Relaxed structures: Ba3Sr

Films of Ba3Sr with (110) faces were cut to different thicknesses. Each has the bulk's composition, and bare surfaces. The in-plane lattice was held at the bulk's, and all atoms relaxed.

The (110) surface of Ba3Sr (Fm-3m), 3.4 Å film, relaxed in PBEsol (Quantum ESPRESSO):
4
Lattice="6.8283 0 0 0 9.6566 0 0 0 13" pbc="T T F"
Ba 3.414 0.028 6.5
Sr 0 2.414 6.5
Ba 3.414 4.8 6.5
Ba 0 7.242 6.5

The (110) surface of Ba3Sr (Fm-3m), 6.8 Å film, relaxed in PBEsol (Quantum ESPRESSO):
8
Lattice="6.8283 0 0 0 9.6566 0 0 0 16.4187" pbc="T T F"
Ba 3.414 0.038 6.496
Ba 3.414 4.791 6.496
Ba 0 7.242 6.556
Sr 0 2.414 6.755
Sr 3.414 7.242 9.664
Ba 3.414 2.414 9.863
Ba 0 4.866 9.923
Ba 0 9.619 9.923

The (110) surface of Ba3Sr (Fm-3m), 10.3 Å film, relaxed in PBEsol (Quantum ESPRESSO):
12
Lattice="6.8283 0 0 0 9.6566 0 0 0 19.8374" pbc="T T F"
Ba 0 7.242 6.466
Ba 3.414 0.012 6.551
Ba 3.414 4.817 6.551
Sr 0 2.414 6.685
Ba 3.414 2.414 9.919
Ba 0 4.878 9.919
Sr 3.414 7.242 9.919
Ba 0 9.607 9.919
Sr 0 2.414 13.152
Ba 3.414 0.012 13.286
Ba 3.414 4.817 13.286
Ba 0 7.242 13.371

The (110) surface of Ba3Sr (Fm-3m), 13.7 Å film, relaxed in PBEsol (Quantum ESPRESSO):
16
Lattice="6.8283 0 0 0 9.6566 0 0 0 23.2562" pbc="T T F"
Ba 3.414 0.008 6.524
Ba 3.414 4.82 6.524
Ba 0 7.242 6.504
Sr 0 2.414 6.676
Ba 3.414 2.414 9.878
Ba 0 4.842 9.935
Sr 3.414 7.242 9.875
Ba 0 9.643 9.935
Ba 3.414 0.013 13.322
Ba 3.414 4.815 13.322
Sr 0 2.414 13.381
Ba 0 7.242 13.379
Sr 3.414 7.242 16.58
Ba 0 4.836 16.732
Ba 0 9.649 16.732
Ba 3.414 2.414 16.752
